Relaxed structures: Ta4AuSiC2

Films of Ta4AuSiC2 with (11-20) faces were cut to different thicknesses. Each has the bulk's composition, and bare surfaces. Indices refer to the conventional cell of the ordered crystal (P-6m2). The in-plane lattice was held at the bulk's, and all atoms relaxed.

Ta4AuSiC2 (P-6m2), relaxed in PBEsol:
{"group": "P-6m2", "cell": {"a": 3.167, "c": 12.927}, "sites": [["Au", "1e", "2/3", "1/3", 0], ["C", "2h", "1/3", "2/3", 0.2594], ["Si", "1b", 0, 0, 0.5], ["Ta", "2g", 0, 0, 0.1704], ["Ta", "2i", "2/3", "1/3", 0.3525]]}

Ta4AuSiC2 (P-6m2), relaxed in r2SCAN+D3(BJ):
{"group": "P-6m2", "cell": {"a": 3.188, "c": 12.819}, "sites": [["Au", "1e", "2/3", "1/3", 0], ["C", "2h", "1/3", "2/3", 0.2601], ["Si", "1b", 0, 0, 0.5], ["Ta", "2g", 0, 0, 0.1714], ["Ta", "2i", "2/3", "1/3", 0.3546]]}

The (11-20) surface of Ta4AuSiC2 (P-6m2), 4.8 Å film, relaxed in r2SCAN:
24
Lattice="12.8593 0 0 0 5.5455 0 0 0 16.1672" pbc="T T F"
Si 6.43 1.351 6.335
Au 0 2.56 6.373
Ta 4.351 2.833 6.555
Ta 8.509 2.833 6.555
C 3.377 4.674 6.556
C 9.482 4.674 6.556
Ta 2.254 0.835 6.654
Ta 10.605 0.835 6.654
Ta 4.734 0.019 8.084
Ta 8.125 0.019 8.084
C 3.381 1.819 8.084
C 9.478 1.819 8.084
Si 6.43 3.402 8.084
Ta 2.13 3.734 8.084
Ta 10.729 3.734 8.084
Au 0 5.267 8.084
Ta 2.254 0.835 9.513
Ta 10.605 0.835 9.513
Ta 4.351 2.833 9.613
Ta 8.509 2.833 9.613
C 3.377 4.674 9.611
C 9.482 4.674 9.611
Si 6.43 1.351 9.832
Au 0 2.56 9.794

The (11-20) surface of Ta4AuSiC2 (P-6m2), 4.8 Å film, relaxed in PBEsol:
24
Lattice="12.9275 0 0 0 5.4858 0 0 0 16.1672" pbc="T T F"
Si 6.464 1.288 6.371
Au 0 2.548 6.495
Ta 4.404 2.805 6.562
Ta 8.524 2.805 6.562
C 3.405 4.62 6.555
C 9.522 4.62 6.555
Ta 2.269 0.828 6.674
Ta 10.659 0.828 6.674
Ta 4.745 0.023 8.084
Ta 8.183 0.023 8.084
C 3.416 1.815 8.084
C 9.512 1.815 8.084
Si 6.464 3.383 8.084
Ta 2.162 3.696 8.084
Ta 10.765 3.696 8.084
Au 0 5.213 8.084
Ta 2.269 0.828 9.493
Ta 10.659 0.828 9.493
Ta 4.404 2.805 9.605
Ta 8.524 2.805 9.605
C 3.405 4.62 9.612
C 9.522 4.62 9.612
Au 0 2.548 9.672
Si 6.464 1.288 9.796

The (11-20) surface of Ta4AuSiC2 (P-6m2), 4.8 Å film, relaxed in r2SCAN+D3(BJ):
24
Lattice="12.8193 0 0 0 5.5211 0 0 0 16.1672" pbc="T T F"
Si 6.41 1.331 6.335
Au 0 2.583 6.345
Ta 4.336 2.817 6.552
Ta 8.483 2.817 6.552
C 3.356 4.651 6.557
C 9.464 4.651 6.557
Ta 2.232 0.836 6.653
Ta 10.588 0.836 6.653
Ta 4.715 0.015 8.084
Ta 8.105 0.015 8.084
C 3.367 1.807 8.084
C 9.452 1.807 8.084
Si 6.41 3.382 8.084
Ta 2.114 3.705 8.084
Ta 10.706 3.705 8.084
Au 0 5.253 8.084
Ta 2.232 0.836 9.514
Ta 10.588 0.836 9.514
Ta 4.336 2.817 9.615
Ta 8.483 2.817 9.615
C 3.356 4.651 9.61
C 9.464 4.651 9.61
Si 6.41 1.331 9.832
Au 0 2.583 9.822

The (11-20) surface of Ta4AuSiC2 (P-6m2), 6.3 Å film, relaxed in r2SCAN:
32
Lattice="12.8593 0 0 0 5.5455 0 0 0 17.7508" pbc="T T F"
Si 6.43 1.355 6.336
Ta 4.374 2.858 6.485
Ta 8.485 2.858 6.485
Ta 2.354 0.876 6.617
Ta 10.505 0.876 6.617
C 3.381 4.663 6.575
C 9.478 4.663 6.575
Au 0 2.344 7.346
Au 0 5.18 7.457
Si 6.43 3.573 7.843
Ta 4.733 0.05 8.052
Ta 8.127 0.05 8.052
C 3.501 1.912 8.111
C 9.359 1.912 8.111
Ta 2.262 3.75 8.196
Ta 10.597 3.75 8.196
Ta 2.262 0.977 9.555
Ta 10.597 0.977 9.555
C 3.501 4.684 9.639
C 9.359 4.684 9.639
Ta 4.733 2.822 9.699
Ta 8.127 2.822 9.699
Si 6.43 0.8 9.908
Au 0 2.407 10.294
Au 0 5.117 10.405
Ta 2.354 3.649 11.134
Ta 10.505 3.649 11.134
C 3.381 1.89 11.175
C 9.478 1.89 11.175
Ta 4.374 0.085 11.266
Ta 8.485 0.085 11.266
Si 6.43 4.128 11.415

The (11-20) surface of Ta4AuSiC2 (P-6m2), 6.3 Å film, relaxed in PBEsol:
32
Lattice="12.9275 0 0 0 5.4858 0 0 0 17.7508" pbc="T T F"
Si 6.464 1.309 6.386
Ta 4.415 2.826 6.516
Ta 8.513 2.826 6.516
Ta 2.352 0.875 6.637
Ta 10.576 0.875 6.637
C 3.396 4.615 6.579
C 9.532 4.615 6.579
Au 0 2.331 7.356
Au 0 5.13 7.475
Si 6.464 3.545 7.868
Ta 4.732 0.048 8.06
Ta 8.196 0.048 8.06
C 3.503 1.885 8.116
C 9.424 1.885 8.116
Ta 2.269 3.708 8.187
Ta 10.659 3.708 8.187
Ta 2.269 0.965 9.564
Ta 10.659 0.965 9.564
C 3.503 4.628 9.635
C 9.424 4.628 9.635
Ta 4.732 2.791 9.691
Ta 8.196 2.791 9.691
Si 6.464 0.802 9.883
Au 0 2.387 10.275
Au 0 5.074 10.395
Ta 2.352 3.618 11.114
Ta 10.576 3.618 11.114
Ta 4.415 0.083 11.234
Ta 8.513 0.083 11.234
C 3.396 1.873 11.172
C 9.532 1.873 11.172
Si 6.464 4.052 11.365

The (11-20) surface of Ta4AuSiC2 (P-6m2), 6.3 Å film, relaxed in r2SCAN+D3(BJ):
32
Lattice="12.8193 0 0 0 5.5211 0 0 0 17.7508" pbc="T T F"
Si 6.41 1.335 6.331
Ta 4.365 2.843 6.481
Ta 8.455 2.843 6.481
Ta 2.343 0.877 6.612
Ta 10.476 0.877 6.612
C 3.37 4.643 6.574
C 9.449 4.643 6.574
Au 0 2.338 7.345
Au 0 5.159 7.461
Si 6.41 3.553 7.844
Ta 4.72 0.05 8.053
Ta 8.099 0.05 8.053
C 3.489 1.904 8.109
C 9.33 1.904 8.109
Ta 2.253 3.735 8.196
Ta 10.566 3.735 8.196
Ta 2.253 0.974 9.555
Ta 10.566 0.974 9.555
C 3.489 4.664 9.642
C 9.33 4.664 9.642
Ta 4.72 2.81 9.698
Ta 8.099 2.81 9.698
Si 6.41 0.792 9.907
Au 0 2.398 10.29
Au 0 5.098 10.406
Ta 2.343 3.637 11.139
Ta 10.476 3.637 11.139
C 3.37 1.882 11.177
C 9.449 1.882 11.177
Ta 4.365 0.083 11.27
Ta 8.455 0.083 11.27
Si 6.41 4.095 11.42

The (11-20) surface of Ta4AuSiC2 (P-6m2), 7.9 Å film, relaxed in r2SCAN:
40
Lattice="12.8593 0 0 0 5.5455 0 0 0 19.3344" pbc="T T F"
Si 6.43 1.419 6.311
Au 0 2.659 6.401
Ta 4.283 2.839 6.48
Ta 8.577 2.839 6.48
C 3.252 4.664 6.546
C 9.608 4.664 6.546
Ta 2.152 0.863 6.697
Ta 10.708 0.863 6.697
Si 6.43 3.554 7.787
Ta 4.668 0.023 7.972
Ta 8.191 0.023 7.972
C 3.409 1.843 8.097
C 9.45 1.843 8.097
Ta 2.199 3.696 8.158
Ta 10.66 3.696 8.158
Au 0 5.31 8.176
Ta 2.316 0.923 9.667
Si 6.43 0.89 9.667
Ta 10.543 0.923 9.667
Au 0 2.52 9.667
Ta 4.614 2.768 9.667
Ta 8.245 2.768 9.667
C 3.485 4.638 9.667
C 9.374 4.638 9.667
C 3.409 1.843 11.237
C 9.45 1.843 11.237
Ta 2.199 3.696 11.176
Ta 10.66 3.696 11.176
Au 0 5.31 11.158
Ta 4.668 0.023 11.363
Ta 8.191 0.023 11.363
Si 6.43 3.554 11.548
Ta 2.152 0.863 12.638
Ta 10.708 0.863 12.638
C 3.252 4.664 12.788
C 9.608 4.664 12.788
Au 0 2.659 12.933
Ta 4.283 2.839 12.855
Ta 8.577 2.839 12.855
Si 6.43 1.419 13.024

The (11-20) surface of Ta4AuSiC2 (P-6m2), 7.9 Å film, relaxed in PBEsol:
40
Lattice="12.9275 0 0 0 5.4858 0 0 0 19.3344" pbc="T T F"
Si 6.464 1.35 6.379
Au 0 2.659 6.535
Ta 4.336 2.807 6.517
Ta 8.592 2.807 6.517
C 3.279 4.61 6.558
C 9.649 4.61 6.558
Ta 2.168 0.854 6.71
Ta 10.759 0.854 6.71
Si 6.464 3.526 7.818
Ta 4.669 0.019 8.005
Ta 8.258 0.019 8.005
C 3.418 1.823 8.105
C 9.509 1.823 8.105
Ta 2.206 3.657 8.153
Ta 10.721 3.657 8.153
Au 0 5.277 8.179
Ta 2.311 0.907 9.667
Si 6.464 0.881 9.667
Ta 10.617 0.907 9.667
Au 0 2.532 9.667
Ta 4.615 2.738 9.667
Ta 8.313 2.738 9.667
C 3.478 4.584 9.667
C 9.449 4.584 9.667
C 3.418 1.823 11.23
C 9.509 1.823 11.23
Ta 2.206 3.657 11.182
Ta 10.721 3.657 11.182
Au 0 5.277 11.155
Ta 4.669 0.019 11.329
Ta 8.258 0.019 11.329
Si 6.464 3.526 11.516
Ta 2.168 0.854 12.624
Ta 10.759 0.854 12.624
Au 0 2.659 12.799
Ta 4.336 2.807 12.818
Ta 8.592 2.807 12.818
C 3.279 4.61 12.776
C 9.649 4.61 12.776
Si 6.464 1.35 12.955

The (11-20) surface of Ta4AuSiC2 (P-6m2), 7.9 Å film, relaxed in r2SCAN+D3(BJ):
40
Lattice="12.8193 0 0 0 5.5211 0 0 0 19.3344" pbc="T T F"
Si 6.41 1.4 6.309
Au 0 2.676 6.398
Ta 4.269 2.824 6.477
Ta 8.55 2.824 6.477
C 3.236 4.645 6.544
C 9.583 4.645 6.544
Ta 2.133 0.863 6.699
Ta 10.687 0.863 6.699
Si 6.41 3.532 7.789
Ta 4.654 0.02 7.971
Ta 8.165 0.02 7.971
C 3.4 1.833 8.097
C 9.419 1.833 8.097
Ta 2.189 3.677 8.159
Ta 10.63 3.677 8.159
Au 0 5.294 8.188
Ta 2.306 0.919 9.667
Si 6.41 0.875 9.667
Ta 10.513 0.919 9.667
Au 0 2.513 9.667
Ta 4.605 2.754 9.667
Ta 8.214 2.754 9.667
C 3.474 4.616 9.667
C 9.345 4.616 9.667
Au 0 5.294 11.146
C 3.4 1.833 11.238
C 9.419 1.833 11.238
Ta 2.189 3.677 11.175
Ta 10.63 3.677 11.175
Ta 4.654 0.02 11.363
Ta 8.165 0.02 11.363
Si 6.41 3.532 11.546
Ta 2.133 0.863 12.635
Ta 10.687 0.863 12.635
C 3.236 4.645 12.791
C 9.583 4.645 12.791
Au 0 2.676 12.937
Ta 4.269 2.824 12.857
Ta 8.55 2.824 12.857
Si 6.41 1.4 13.026
